Relaxed structures: Mg2SiO4

In Mg2SiO4, one Mg atom in 8 (site 1 of 3) was replaced by Al, Cu or Ga. All runs used one cell of 28 atoms, in which the atoms and the lattice relaxed.

Al substituting for Mg (site 1 of 3) in Mg2SiO4 (Imma), 1 in 8, spin-polarized, relaxed in PBEsol (VASP):
{"group": "C2/m", "cell": {"a": 13.68, "b": 5.749, "c": 8.192, "beta": 124.19}, "sites": [["Al", "2b", 0, 0.5, 0], ["Mg", "2c", 0, 0, 0.5], ["Mg", "4i", 0.2444, 0, 0.7813], ["Mg", "8j", 0.1283, 0.2523, 0.3802], ["O", "4i", 0.0053, 0, 0.7533], ["O", "4i", 0.0129, 0.5, 0.7709], ["O", "4i", 0.2395, 0, 0.0345], ["O", "4i", 0.2485, 0, 0.5288], ["O", "8j", 0.1189, 0.2654, 0.1126], ["O", "8j", 0.1226, 0.2635, 0.6302], ["Si", "4i", 0.0976, 0, 0.9996], ["Si", "4i", 0.1271, 0.5, 0.7463]]}

Cu substituting for Mg (site 1 of 3) in Mg2SiO4 (Imma), 1 in 8, spin-polarized, relaxed in PBEsol (VASP):
{"group": "C2/m", "cell": {"a": 14.042, "b": 5.682, "c": 8.394, "beta": 125.8}, "sites": [["Cu", "2b", 0, 0.5, 0], ["Mg", "2c", 0, 0, 0.5], ["Mg", "4i", 0.2471, 0.5, 0.2752], ["Mg", "8j", 0.1264, 0.2526, 0.8751], ["O", "4i", 0.0066, 0, 0.2549], ["O", "4i", 0.0098, 0.5, 0.2791], ["O", "4i", 0.2475, 0, 0.4631], ["O", "4i", 0.2493, 0.5, 0.0322], ["O", "8j", 0.1196, 0.2406, 0.1284], ["O", "8j", 0.126, 0.2571, 0.6209], ["Si", "4i", 0.1167, 0, 0.2372], ["Si", "4i", 0.1213, 0.5, 0.5102]]}

Ga substituting for Mg (site 1 of 3) in Mg2SiO4 (Imma), 1 in 8, relaxed in PBEsol (VASP):
{"group": "C2/m", "cell": {"a": 14.099, "b": 5.774, "c": 8.337, "beta": 125.33}, "sites": [["Ga", "2b", 0, 0.5, 0], ["Mg", "2c", 0, 0, 0.5], ["Mg", "4i", 0.2492, 0.5, 0.2772], ["Mg", "8j", 0.128, 0.2502, 0.8771], ["O", "4i", 0.0088, 0.5, 0.2745], ["O", "4i", 0.009, 0, 0.2551], ["O", "4i", 0.2492, 0.5, 0.5295], ["O", "4i", 0.2494, 0.5, 0.0328], ["O", "8j", 0.1241, 0.2585, 0.618], ["O", "8j", 0.1263, 0.2335, 0.1336], ["Si", "4i", 0.1206, 0.5, 0.5089], ["Si", "4i", 0.1214, 0, 0.2423]]}
